Relaxed structures: Co3NiSi4

Hydrostatic pressure was applied to Co3NiSi4. The atoms and the lattice relaxed at each pressure.

Co3NiSi4 (R3), at 1.5 GPa, relaxed in PBEsol (VASP):
{"group": "R3", "cell": {"a": 6.202, "c": 7.633}, "sites": [["Co", "9b", 0.0948, 0.6952, 0.0499], ["Ni", "3a", 0, 0, 0.8522], ["Si", "3a", 0, 0, 0.1585], ["Si", "9b", 0.039, 0.2705, 0.6132]]}

Co3NiSi4 (R3), at 1.5 GPa, relaxed in r2SCAN (VASP):
{"group": "R3", "cell": {"a": 6.2, "c": 7.626}, "sites": [["Co", "9b", 0.0949, 0.6951, 0.0498], ["Ni", "3a", 0, 0, 0.8522], ["Si", "3a", 0, 0, 0.158], ["Si", "9b", 0.0387, 0.2704, 0.6134]]}

Co3NiSi4 (R3), at 1.5 GPa, relaxed in LDA (CP2K):
{"group": "R3", "cell": {"a": 6.151, "c": 7.568}, "sites": [["Co", "9b", 0.0946, 0.6949, 0.0498], ["Ni", "3a", 0, 0, 0.8525], ["Si", "3a", 0, 0, 0.1591], ["Si", "9b", 0.0399, 0.271, 0.613]]}

Co3NiSi4 (R3), at 3 GPa, relaxed in PBEsol (VASP):
{"group": "R3", "cell": {"a": 6.19, "c": 7.617}, "sites": [["Co", "9b", 0.0949, 0.6954, 0.0499], ["Ni", "3a", 0, 0, 0.8521], ["Si", "3a", 0, 0, 0.1584], ["Si", "9b", 0.0389, 0.2705, 0.6133]]}

Co3NiSi4 (R3), at 3 GPa, relaxed in r2SCAN (VASP):
{"group": "R3", "cell": {"a": 6.187, "c": 7.61}, "sites": [["Co", "9b", 0.095, 0.6953, 0.0499], ["Ni", "3a", 0, 0, 0.852], ["Si", "3a", 0, 0, 0.1579], ["Si", "9b", 0.0387, 0.2703, 0.6135]]}

Co3NiSi4 (R3), at 3 GPa, relaxed in LDA (CP2K):
{"group": "R3", "cell": {"a": 6.139, "c": 7.553}, "sites": [["Co", "9b", 0.0948, 0.6951, 0.0499], ["Ni", "3a", 0, 0, 0.8523], ["Si", "3a", 0, 0, 0.159], ["Si", "9b", 0.0398, 0.2709, 0.613]]}

Co3NiSi4 (R3), at 6 GPa, relaxed in PBEsol (VASP):
{"group": "R3", "cell": {"a": 6.165, "c": 7.587}, "sites": [["Co", "9b", 0.0951, 0.6958, 0.05], ["Ni", "3a", 0, 0, 0.8518], ["Si", "3a", 0, 0, 0.1582], ["Si", "9b", 0.0388, 0.2704, 0.6133]]}

Co3NiSi4 (R3), at 6 GPa, relaxed in r2SCAN (VASP):
{"group": "R3", "cell": {"a": 6.163, "c": 7.581}, "sites": [["Co", "9b", 0.0952, 0.6957, 0.05], ["Ni", "3a", 0, 0, 0.8517], ["Si", "3a", 0, 0, 0.1577], ["Si", "9b", 0.0385, 0.2703, 0.6135]]}

Co3NiSi4 (R3), at 6 GPa, relaxed in LDA (CP2K):
{"group": "R3", "cell": {"a": 6.115, "c": 7.524}, "sites": [["Co", "9b", 0.095, 0.6956, 0.05], ["Ni", "3a", 0, 0, 0.852], ["Si", "3a", 0, 0, 0.1589], ["Si", "9b", 0.0396, 0.2709, 0.6131]]}
